Relaxed structures: MgCdSe2

One point defect at a time was put into MgCdSe2: Se-on-Mg antisite; Cd-on-Mg antisite; Se vacancy (next to 3 Cd and 1 Mg). The perfect cell has 28 atoms. Its lattice was held, and the atoms relaxed.

MgCdSe2 (R3m), relaxed in r2SCAN+D4:
{"group": "R3m", "cell": {"a": 4.259, "c": 20.814}, "sites": [["Cd", "3a", 0, 0, 0.999], ["Mg", "3a", 0, 0, 0.5011], ["Se", "3a", 0, 0, 0.3779], ["Se", "3a", 0, 0, 0.8719]]}

A neutral Se-on-Mg antisite in MgCdSe2 (R3m), 28-atom cell, relaxed in r2SCAN:
{"group": "R3", "cell": {"a": 11.31, "c": 20.89}, "sites": [["Cd", "3a", 0, 0, 0.8531], ["Cd", "9b", 0.0498, 0.8083, 0.5281], ["Cd", "9b", 0.1522, 0.4396, 0.8523], ["Mg", "9b", 0.0521, 0.8166, 0.021], ["Mg", "9b", 0.1413, 0.4297, 0.3541], ["Se", "3a", 0, 0, 0.2347], ["Se", "3a", 0, 0, 0.3985], ["Se", "3a", 0, 0, 0.7258], ["Se", "9b", 0.049, 0.7989, 0.4001], ["Se", "9b", 0.0542, 0.8152, 0.8993], ["Se", "9b", 0.1403, 0.4238, 0.2322], ["Se", "9b", 0.1448, 0.426, 0.7254]]}

A neutral Se-on-Mg antisite in MgCdSe2 (R3m), 28-atom cell, relaxed in PBE:
{"group": "R3", "cell": {"a": 11.416, "c": 21.066}, "sites": [["Cd", "3a", 0, 0, 0.5747], ["Cd", "9b", 0.0457, 0.2266, 0.2432], ["Cd", "9b", 0.1418, 0.7164, 0.5669], ["Mg", "9b", 0.0451, 0.2367, 0.741], ["Mg", "9b", 0.1497, 0.7187, 0.0743], ["Se", "3a", 0, 0, 0.0311], ["Se", "3a", 0, 0, 0.194], ["Se", "3a", 0, 0, 0.7023], ["Se", "9b", 0.05, 0.2431, 0.8628], ["Se", "9b", 0.052, 0.2406, 0.37], ["Se", "9b", 0.1329, 0.7156, 0.6949], ["Se", "9b", 0.1483, 0.7211, 0.1961]]}

A neutral Cd-on-Mg antisite in MgCdSe2 (R3m), 28-atom cell, relaxed in r2SCAN:
{"group": "R3", "cell": {"a": 11.31, "c": 20.89}, "sites": [["Cd", "3a", 0, 0, 0.3582], ["Cd", "3a", 0, 0, 0.8562], ["Cd", "9b", 0.0478, 0.809, 0.5237], ["Cd", "9b", 0.1415, 0.427, 0.8557], ["Mg", "9b", 0.0471, 0.8102, 0.0249], ["Mg", "9b", 0.1429, 0.4298, 0.3579], ["Se", "3a", 0, 0, 0.2314], ["Se", "3a", 0, 0, 0.7293], ["Se", "9b", 0.0483, 0.8104, 0.9019], ["Se", "9b", 0.049, 0.8046, 0.3971], ["Se", "9b", 0.1422, 0.4284, 0.7288], ["Se", "9b", 0.143, 0.4287, 0.2349]]}

A neutral Cd-on-Mg antisite in MgCdSe2 (R3m), 28-atom cell, relaxed in PBE:
{"group": "R3", "cell": {"a": 11.416, "c": 21.066}, "sites": [["Cd", "3a", 0, 0, 0.0705], ["Cd", "3a", 0, 0, 0.5722], ["Cd", "9b", 0.0477, 0.2397, 0.2396], ["Cd", "9b", 0.1422, 0.7144, 0.5714], ["Mg", "9b", 0.0465, 0.2369, 0.7372], ["Mg", "9b", 0.1436, 0.7138, 0.0703], ["Se", "3a", 0, 0, 0.1973], ["Se", "3a", 0, 0, 0.6993], ["Se", "9b", 0.0472, 0.2383, 0.3666], ["Se", "9b", 0.0476, 0.2379, 0.8603], ["Se", "9b", 0.138, 0.7157, 0.6981], ["Se", "9b", 0.1438, 0.7151, 0.1933]]}

A neutral Se vacancy (next to 3 Cd and 1 Mg) in MgCdSe2 (R3m), 28-atom cell, relaxed in r2SCAN:
{"group": "R3", "cell": {"a": 11.31, "c": 20.89}, "sites": [["Cd", "3a", 0, 0, 0.855], ["Cd", "9b", 0.0591, 0.8134, 0.5272], ["Cd", "9b", 0.1766, 0.0337, 0.1907], ["Mg", "3a", 0, 0, 0.3814], ["Mg", "9b", 0.0502, 0.8129, 0.0208], ["Mg", "9b", 0.1386, 0.4275, 0.3564], ["Se", "3a", 0, 0, 0.7264], ["Se", "9b", 0.0487, 0.8076, 0.3968], ["Se", "9b", 0.0661, 0.8136, 0.8974], ["Se", "9b", 0.1387, 0.411, 0.2322], ["Se", "9b", 0.148, 0.4322, 0.7293]]}

A neutral Se vacancy (next to 3 Cd and 1 Mg) in MgCdSe2 (R3m), 28-atom cell, relaxed in PBE:
{"group": "R3", "cell": {"a": 11.416, "c": 21.066}, "sites": [["Cd", "3a", 0, 0, 0.5734], ["Cd", "9b", 0.0342, 0.1785, 0.2384], ["Cd", "9b", 0.1466, 0.725, 0.5679], ["Mg", "3a", 0, 0, 0.0465], ["Mg", "9b", 0.0447, 0.2391, 0.7387], ["Mg", "9b", 0.1462, 0.717, 0.0745], ["Se", "3a", 0, 0, 0.7019], ["Se", "9b", 0.0492, 0.2345, 0.3666], ["Se", "9b", 0.0605, 0.2551, 0.8627], ["Se", "9b", 0.141, 0.7153, 0.6983], ["Se", "9b", 0.1464, 0.7318, 0.1977]]}

A neutral Se vacancy (next to 3 Cd and 1 Mg) in MgCdSe2 (R3m), 28-atom cell, relaxed in r2SCAN+D4:
{"group": "R3", "cell": {"a": 11.269, "c": 20.814}, "sites": [["Cd", "3a", 0, 0, 0.1451], ["Cd", "9b", 0.0335, 0.1756, 0.8087], ["Cd", "9b", 0.147, 0.7261, 0.1396], ["Mg", "3a", 0, 0, 0.62], ["Mg", "9b", 0.0442, 0.2392, 0.3102], ["Mg", "9b", 0.1464, 0.7168, 0.6458], ["Se", "3a", 0, 0, 0.2737], ["Se", "9b", 0.0492, 0.2345, 0.937], ["Se", "9b", 0.0613, 0.256, 0.4345], ["Se", "9b", 0.1409, 0.7153, 0.2701], ["Se", "9b", 0.1472, 0.7332, 0.7693]]}
